Relaxed structures: Pb4CdS2Se3

Hydrostatic pressure was applied to Pb4CdS2Se3. The atoms and the lattice relaxed at each pressure.

Pb4CdS2Se3 (R3m), relaxed in PBEsol (VASP):
{"group": "R3m", "cell": {"a": 4.193, "c": 51.226}, "sites": [["Cd", "3a", 0, 0, 0.401], ["Pb", "3a", 0, 0, 0.0024], ["Pb", "3a", 0, 0, 0.1989], ["Pb", "3a", 0, 0, 0.6034], ["Pb", "3a", 0, 0, 0.7946], ["S", "3a", 0, 0, 0.0945], ["S", "3a", 0, 0, 0.3027], ["Se", "3a", 0, 0, 0.4966], ["Se", "3a", 0, 0, 0.705], ["Se", "3a", 0, 0, 0.901]]}

Pb4CdS2Se3 (started in R3m), at 2 GPa, relaxed in PBEsol (VASP):
{"group": "Cm", "cell": {"a": 7.189, "b": 4.15, "c": 17.059, "beta": 98.07}, "sites": [["Cd", "2a", 0.401, 0, 0.2031], ["Pb", "2a", 0.0024, 0, 0.0071], ["Pb", "2a", 0.1035, 0.5, 0.8103], ["Pb", "2a", 0.1989, 0, 0.5967], ["Pb", "2a", 0.2945, 0.5, 0.3837], ["S", "2a", 0.0944, 0, 0.2834], ["S", "2a", 0.3028, 0, 0.9082], ["Se", "2a", 0.205, 0.5, 0.1149], ["Se", "2a", 0.401, 0.5, 0.7029], ["Se", "2a", 0.4966, 0, 0.4898]]}

Pb4CdS2Se3 (started in R3m), at 2 GPa, relaxed in r2SCAN (VASP):
{"group": "Cm", "cell": {"a": 7.262, "b": 4.192, "c": 17.297, "beta": 98.05}, "sites": [["Cd", "2a", 0.401, 0, 0.203], ["Pb", "2a", 0.0024, 0, 0.0071], ["Pb", "2a", 0.1033, 0.5, 0.8098], ["Pb", "2a", 0.1989, 0, 0.5969], ["Pb", "2a", 0.2947, 0.5, 0.3843], ["S", "2a", 0.0945, 0, 0.2839], ["S", "2a", 0.3027, 0, 0.9079], ["Se", "2a", 0.2049, 0.5, 0.1144], ["Se", "2a", 0.4009, 0.5, 0.7027], ["Se", "2a", 0.4966, 0, 0.4901]]}

Pb4CdS2Se3 (R3m), at 4 GPa, relaxed in PBEsol (VASP):
{"group": "R3m", "cell": {"a": 4.114, "c": 50.183}, "sites": [["Cd", "3a", 0, 0, 0.5989], ["Pb", "3a", 0, 0, 0.2055], ["Pb", "3a", 0, 0, 0.3965], ["Pb", "3a", 0, 0, 0.8011], ["Pb", "3a", 0, 0, 0.9976], ["S", "3a", 0, 0, 0.6973], ["S", "3a", 0, 0, 0.9056], ["Se", "3a", 0, 0, 0.099], ["Se", "3a", 0, 0, 0.295], ["Se", "3a", 0, 0, 0.5034]]}

Pb4CdS2Se3 (R3m), at 4 GPa, relaxed in r2SCAN (VASP):
{"group": "R3m", "cell": {"a": 4.154, "c": 50.886}, "sites": [["Cd", "3a", 0, 0, 0.599], ["Pb", "3a", 0, 0, 0.2053], ["Pb", "3a", 0, 0, 0.3967], ["Pb", "3a", 0, 0, 0.801], ["Pb", "3a", 0, 0, 0.9976], ["S", "3a", 0, 0, 0.6974], ["S", "3a", 0, 0, 0.9054], ["Se", "3a", 0, 0, 0.0991], ["Se", "3a", 0, 0, 0.2952], ["Se", "3a", 0, 0, 0.5033]]}

Pb4CdS2Se3 (started in R3m), at 8 GPa, relaxed in PBEsol (VASP):
{"group": "Cm", "cell": {"a": 7.018, "b": 4.053, "c": 16.61, "beta": 98.1}, "sites": [["Cd", "2a", 0.4012, 0, 0.2034], ["Pb", "2a", 0.0024, 0, 0.0072], ["Pb", "2a", 0.1035, 0.5, 0.8106], ["Pb", "2a", 0.1989, 0, 0.5967], ["Pb", "2a", 0.2944, 0.5, 0.3832], ["S", "2a", 0.0944, 0, 0.2832], ["S", "2a", 0.3028, 0, 0.9083], ["Se", "2a", 0.205, 0.5, 0.1148], ["Se", "2a", 0.401, 0.5, 0.7031], ["Se", "2a", 0.4965, 0, 0.4895]]}

Pb4CdS2Se3 (R3m), at 8 GPa, relaxed in r2SCAN (VASP):
{"group": "R3m", "cell": {"a": 4.088, "c": 50.037}, "sites": [["Cd", "3a", 0, 0, 0.401], ["Pb", "3a", 0, 0, 0.0023], ["Pb", "3a", 0, 0, 0.1989], ["Pb", "3a", 0, 0, 0.6033], ["Pb", "3a", 0, 0, 0.7946], ["S", "3a", 0, 0, 0.0945], ["S", "3a", 0, 0, 0.3026], ["Se", "3a", 0, 0, 0.4966], ["Se", "3a", 0, 0, 0.7048], ["Se", "3a", 0, 0, 0.9009]]}
